Relaxed structures: MgGa2SnN4

A uniaxial stress strained MgGa2SnN4 along [010]. Positive strain is tensile. Indices refer to the conventional cell of the ordered crystal (Pmm2). On the tetragonal axes of the simpler crystal in which Mg and Sn aren't told apart, [010] is of the type <100>. The atoms and the rest of the lattice relaxed, so that the only stress is the imposed one.

MgGa2SnN4 (Pmm2), -1.2% uniaxial strain along [010], relaxed in HSE06 (VASP):
{"group": "Pmm2", "cell": {"a": 3.283, "b": 6.513, "c": 4.69}, "sites": [["Ga", "2g", 0, 0.2651, 0.9986], ["Mg", "1d", 0.5, 0.5, 0.4905], ["N", "1a", 0, 0, 0.236], ["N", "1b", 0, 0.5, 0.2339], ["N", "2h", 0.5, 0.2494, 0.7673], ["Sn", "1c", 0.5, 0, 0.5078]]}

MgGa2SnN4 (Pmm2), -1.2% uniaxial strain along [010], relaxed in PBEsol (VASP):
{"group": "Pmm2", "cell": {"a": 3.286, "b": 6.515, "c": 4.7}, "sites": [["Ga", "2g", 0, 0.2649, 0.9989], ["Mg", "1d", 0.5, 0.5, 0.4903], ["N", "1a", 0, 0, 0.2329], ["N", "1b", 0, 0.5, 0.2341], ["N", "2h", 0.5, 0.2509, 0.7684], ["Sn", "1c", 0.5, 0, 0.5081]]}

MgGa2SnN4 (Pmm2), -1.2% uniaxial strain along [010], relaxed in r2SCAN (VASP):
{"group": "Pmm2", "cell": {"a": 3.291, "b": 6.521, "c": 4.7}, "sites": [["Ga", "2g", 0, 0.2654, 0.9988], ["Mg", "1d", 0.5, 0.5, 0.4905], ["N", "1a", 0, 0, 0.2336], ["N", "1b", 0, 0.5, 0.2357], ["N", "2h", 0.5, 0.2509, 0.7674], ["Sn", "1c", 0.5, 0, 0.5078]]}

MgGa2SnN4 (Pmm2), -2.4% uniaxial strain along [010], relaxed in HSE06 (VASP):
{"group": "Pmm2", "cell": {"a": 3.28, "b": 6.434, "c": 4.723}, "sites": [["Ga", "2g", 0, 0.2648, 0.9981], ["Mg", "1d", 0.5, 0.5, 0.4897], ["N", "1a", 0, 0, 0.2366], ["N", "1b", 0, 0.5, 0.235], ["N", "2h", 0.5, 0.2498, 0.7679], ["Sn", "1c", 0.5, 0, 0.5066]]}

MgGa2SnN4 (Pmm2), -2.4% uniaxial strain along [010], relaxed in PBEsol (VASP):
{"group": "Pmm2", "cell": {"a": 3.283, "b": 6.436, "c": 4.733}, "sites": [["Ga", "2g", 0, 0.2646, 0.9983], ["Mg", "1d", 0.5, 0.5, 0.4895], ["N", "1a", 0, 0, 0.2336], ["N", "1b", 0, 0.5, 0.2351], ["N", "2h", 0.5, 0.2514, 0.7691], ["Sn", "1c", 0.5, 0, 0.5071]]}

MgGa2SnN4 (Pmm2), -2.4% uniaxial strain along [010], relaxed in r2SCAN (VASP):
{"group": "Pmm2", "cell": {"a": 3.287, "b": 6.442, "c": 4.734}, "sites": [["Ga", "2g", 0, 0.265, 0.9982], ["Mg", "1d", 0.5, 0.5, 0.4897], ["N", "1a", 0, 0, 0.2343], ["N", "1b", 0, 0.5, 0.2367], ["N", "2h", 0.5, 0.2514, 0.768], ["Sn", "1c", 0.5, 0, 0.5067]]}

MgGa2SnN4 (Pmm2), -3.6% uniaxial strain along [010], relaxed in HSE06 (VASP):
{"group": "Pmm2", "cell": {"a": 3.276, "b": 6.355, "c": 4.755}, "sites": [["Ga", "2g", 0, 0.2645, 0.9974], ["Mg", "1d", 0.5, 0.5, 0.489], ["N", "1a", 0, 0, 0.2373], ["N", "1b", 0, 0.5, 0.2361], ["N", "2h", 0.5, 0.2503, 0.7686], ["Sn", "1c", 0.5, 0, 0.5055]]}

MgGa2SnN4 (Pmm2), -3.6% uniaxial strain along [010], relaxed in PBEsol (VASP):
{"group": "Pmm2", "cell": {"a": 3.279, "b": 6.357, "c": 4.766}, "sites": [["Ga", "2g", 0, 0.2643, 0.9976], ["Mg", "1d", 0.5, 0.5, 0.4886], ["N", "1a", 0, 0, 0.2344], ["N", "1b", 0, 0.5, 0.2362], ["N", "2h", 0.5, 0.2519, 0.7698], ["Sn", "1c", 0.5, 0, 0.506]]}

MgGa2SnN4 (Pmm2), -3.6% uniaxial strain along [010], relaxed in r2SCAN (VASP):
{"group": "Pmm2", "cell": {"a": 3.284, "b": 6.363, "c": 4.766}, "sites": [["Ga", "2g", 0, 0.2648, 0.9975], ["Mg", "1d", 0.5, 0.5, 0.489], ["N", "1a", 0, 0, 0.235], ["N", "1b", 0, 0.5, 0.2378], ["N", "2h", 0.5, 0.2519, 0.7687], ["Sn", "1c", 0.5, 0, 0.5056]]}

MgGa2SnN4 (Pmm2), -3.6% uniaxial strain along [010], other dimensions held, relaxed in HSE06 (VASP):
{"group": "Pmm2", "cell": {"a": 3.287, "b": 6.355, "c": 4.656}, "sites": [["Ga", "2g", 0, 0.2649, 0.997], ["Mg", "1d", 0.5, 0.5, 0.4896], ["N", "1a", 0, 0, 0.2353], ["N", "1b", 0, 0.5, 0.2386], ["N", "2h", 0.5, 0.2504, 0.7692], ["Sn", "1c", 0.5, 0, 0.504]]}

MgGa2SnN4 (Pmm2), -3.6% uniaxial strain along [010], other dimensions held, relaxed in PBEsol (VASP):
{"group": "Pmm2", "cell": {"a": 3.29, "b": 6.357, "c": 4.664}, "sites": [["Ga", "2g", 0, 0.2648, 0.9972], ["Mg", "1d", 0.5, 0.5, 0.4892], ["N", "1a", 0, 0, 0.2324], ["N", "1b", 0, 0.5, 0.2388], ["N", "2h", 0.5, 0.2519, 0.7704], ["Sn", "1c", 0.5, 0, 0.5045]]}

MgGa2SnN4 (Pmm2), -3.6% uniaxial strain along [010], other dimensions held, relaxed in r2SCAN (VASP):
{"group": "Pmm2", "cell": {"a": 3.294, "b": 6.363, "c": 4.667}, "sites": [["Ga", "2g", 0, 0.2652, 0.9972], ["Mg", "1d", 0.5, 0.5, 0.4895], ["N", "1a", 0, 0, 0.2331], ["N", "1b", 0, 0.5, 0.2403], ["N", "2h", 0.5, 0.2519, 0.7692], ["Sn", "1c", 0.5, 0, 0.5042]]}
